Relaxed structures: Si

Biaxial strain was applied to pure Si in the (0001) plane. Positive strain is tensile. The atoms and the rest of the lattice relaxed, so that the only stress is the imposed one.

Si (P63/mmc), relaxed in SCAN (VASP):
{"group": "P6_3/mmc", "cell": {"a": 3.822, "c": 6.319}, "sites": [["Si", "4f", "1/3", "2/3", 0.0631]]}

Si (P63/mmc), relaxed in PW91 (SIESTA):
{"group": "P6_3/mmc", "cell": {"a": 3.877, "c": 6.402}, "sites": [["Si", "4f", "1/3", "2/3", 0.0629]]}

Si (P63/mmc), +1% biaxial strain in the (0001) plane, relaxed in r2SCAN (VASP):
{"group": "P6_3/mmc", "cell": {"a": 3.868, "c": 6.316}, "sites": [["Si", "4f", "1/3", "2/3", 0.0622]]}

Si (P63/mmc), +1% biaxial strain in the (0001) plane, relaxed in PBEsol (Quantum ESPRESSO):
{"group": "P6_3/mmc", "cell": {"a": 3.862, "c": 6.298}, "sites": [["Si", "4f", "1/3", "2/3", 0.062]]}

Si (P63/mmc), +1% biaxial strain in the (0001) plane, relaxed in PBE (ABINIT):
{"group": "P6_3/mmc", "cell": {"a": 3.89, "c": 6.342}, "sites": [["Si", "4f", "1/3", "2/3", 0.0621]]}

Si (P63/mmc), +1% biaxial strain in the (0001) plane, relaxed in SCAN (VASP):
{"group": "P6_3/mmc", "cell": {"a": 3.86, "c": 6.301}, "sites": [["Si", "4f", "1/3", "2/3", 0.0623]]}

Si (P63/mmc), +1% biaxial strain in the (0001) plane, relaxed in PW91 (SIESTA):
{"group": "P6_3/mmc", "cell": {"a": 3.916, "c": 6.382}, "sites": [["Si", "4f", "1/3", "2/3", 0.0621]]}

Si (P63/mmc), +2% biaxial strain in the (0001) plane, relaxed in r2SCAN (VASP):
{"group": "P6_3/mmc", "cell": {"a": 3.906, "c": 6.299}, "sites": [["Si", "4f", "1/3", "2/3", 0.0615]]}

Si (P63/mmc), +2% biaxial strain in the (0001) plane, relaxed in PBEsol (Quantum ESPRESSO):
{"group": "P6_3/mmc", "cell": {"a": 3.9, "c": 6.278}, "sites": [["Si", "4f", "1/3", "2/3", 0.0612]]}

Si (P63/mmc), +2% biaxial strain in the (0001) plane, relaxed in PBE (ABINIT):
{"group": "P6_3/mmc", "cell": {"a": 3.928, "c": 6.325}, "sites": [["Si", "4f", "1/3", "2/3", 0.0613]]}

Si (P63/mmc), +2% biaxial strain in the (0001) plane, relaxed in SCAN (VASP):
{"group": "P6_3/mmc", "cell": {"a": 3.898, "c": 6.284}, "sites": [["Si", "4f", "1/3", "2/3", 0.0615]]}

Si (P63/mmc), +2% biaxial strain in the (0001) plane, relaxed in PW91 (SIESTA):
{"group": "P6_3/mmc", "cell": {"a": 3.955, "c": 6.366}, "sites": [["Si", "4f", "1/3", "2/3", 0.0613]]}

Si (P63/mmc), +3% biaxial strain in the (0001) plane, relaxed in r2SCAN (VASP):
{"group": "P6_3/mmc", "cell": {"a": 3.945, "c": 6.284}, "sites": [["Si", "4f", "1/3", "2/3", 0.0608]]}

Si (P63/mmc), +3% biaxial strain in the (0001) plane, relaxed in PBE (ABINIT):
{"group": "P6_3/mmc", "cell": {"a": 3.967, "c": 6.309}, "sites": [["Si", "4f", "1/3", "2/3", 0.0606]]}

Si (P63/mmc), +3% biaxial strain in the (0001) plane, relaxed in SCAN (VASP):
{"group": "P6_3/mmc", "cell": {"a": 3.937, "c": 6.269}, "sites": [["Si", "4f", "1/3", "2/3", 0.0609]]}

Si (P63/mmc), +3% biaxial strain in the (0001) plane, relaxed in PW91 (SIESTA):
{"group": "P6_3/mmc", "cell": {"a": 3.994, "c": 6.35}, "sites": [["Si", "4f", "1/3", "2/3", 0.0606]]}

Si (P63/mmc), +3% biaxial strain in the (0001) plane, other dimensions held, relaxed in r2SCAN (VASP):
{"group": "P6_3/mmc", "cell": {"a": 3.945, "c": 6.335}, "sites": [["Si", "4f", "1/3", "2/3", 0.0613]]}

Si (P63/mmc), +3% biaxial strain in the (0001) plane, other dimensions held, relaxed in PBEsol (Quantum ESPRESSO):
{"group": "P6_3/mmc", "cell": {"a": 3.939, "c": 6.319}, "sites": [["Si", "4f", "1/3", "2/3", 0.0611]]}

Si (P63/mmc), +3% biaxial strain in the (0001) plane, other dimensions held, relaxed in PBE (ABINIT):
{"group": "P6_3/mmc", "cell": {"a": 3.967, "c": 6.362}, "sites": [["Si", "4f", "1/3", "2/3", 0.0612]]}

Si (P63/mmc), +3% biaxial strain in the (0001) plane, other dimensions held, relaxed in SCAN (VASP):
{"group": "P6_3/mmc", "cell": {"a": 3.937, "c": 6.319}, "sites": [["Si", "4f", "1/3", "2/3", 0.0613]]}

Si (P63/mmc), +3% biaxial strain in the (0001) plane, other dimensions held, relaxed in PW91 (SIESTA):
{"group": "P6_3/mmc", "cell": {"a": 3.994, "c": 6.402}, "sites": [["Si", "4f", "1/3", "2/3", 0.0611]]}
